SrSb2Sc2O7 (R32)

SrSb2Sc2O7 was built from SrBi2Al2O7 (R32) by replacing Al by Sc, then replacing Bi by Sb.

Our DFT code relaxed the cell in r2SCAN, with our DFT code's soft PAW datasets, plane waves to 500 eV, Gaussian smearing of 0.02 eV. That geometry also served for the hybrid HSE06 (VASP). A copy was also relaxed with PBEsol (our DFT code).

Computing times, on virtual CPUs of a shared AMD EPYC server
Method | k-points | One run
r2SCAN (our DFT code) | 5×5×5 | 58 s on 1 CPU
PBEsol (our DFT code) | 5×5×5 | 42 s on 1 CPU
r2SCAN+D3(BJ) (our DFT code) | 5×5×5 | 34 s on 1 CPU
TASK (VASP) | 5×5×5 | not given
HSE06 (VASP) | 3×3×3 | not given
DD-r2SCANH (VASP) | 3×3×3 | not given
HSE06+BSE (VASP) | 5×5×5 | not given
One run is the wall time to compute the 12-atom cell from scratch, at fixed geometry with those k-points, plus any analysis of its bands, orbitals and charges, which differs between methods. One run of DD-r2SCANH (VASP) leaves out the run for its permittivity. The time of a method with +BSE in its name includes its semilocal bands and screening, but not the run whose gap it borrows.

Spin-orbit coupling is left out of the properties listed below, though the crystal holds Sb.

Property | r2SCAN | HSE06 | PBEsol
Band gap (eV) | 3.78 | 4.45 | 3.33
Formation energy (eV/atom) | −2.614 | n/a | −2.453
Volume per atom (Å³) | 18.45 | n/a | 18.18
Mean static permittivity | 8.2 | n/a | 9.9
Bulk modulus (GPa) | n/a | n/a | 41
Harmonic-mean electron mass (m_e) | 1.416 | n/a | 1.448

In r2SCAN the gap is indirect. The hybrid DD-r2SCANH in the program VASP disagrees on the band gap, giving 5.66 eV. Excitons were added by the Bethe-Salpeter equation (HSE06+BSE, in VASP), on PBEsol bands moved rigidly to the gap of HSE06. In tests, such excitons' binding energies lay up to 35% above those of published calculations. The ions are held still. In a polar crystal their screening weakens the real binding, at times severalfold if it is well under 1 eV. The equation's k-mesh and limited bands can put its refractive index 5% off, or 10% near the absorption edge. HSE06's gap is often 1 to 3 eV too narrow in a wide-gap crystal, and about 1 eV in a thin film, which puts the excitons too low by as much, and an index up to 15% too high. In HSE06+BSE, the lowest direct exciton's binding energy is 0.90 eV, the lowest bright exciton's energy is 3.97 eV and the mean refractive index at 589 nm is 2.06. The binding energy counts from the smallest direct gap, and that exciton is bright.

At 0 K, r2SCAN finds no imaginary vibration at the zone centre, though PBEsol in the program VASP finds a vibration that is very soft or unstable.

{"space_group": "R32 (No. 155, hexagonal axes)", "abc_angstrom": [5.669, 5.669, 23.867], "angles": [90, 90, 120], "sites": [["O", "3b", 0, 0, 0.5], ["O", "18f", 0.3815, 0.0285, 0.0643], ["Sc", "6c", 0, 0, 0.4202], ["Sr", "3a", 0, 0, 0], ["Sb", "6c", 0, 0, 0.2261]]}

Sr has 6 O at 2.59 Å; Sc has 4 O at 1.90 to 2.00 Å; Sb has 3 O at 1.96 Å.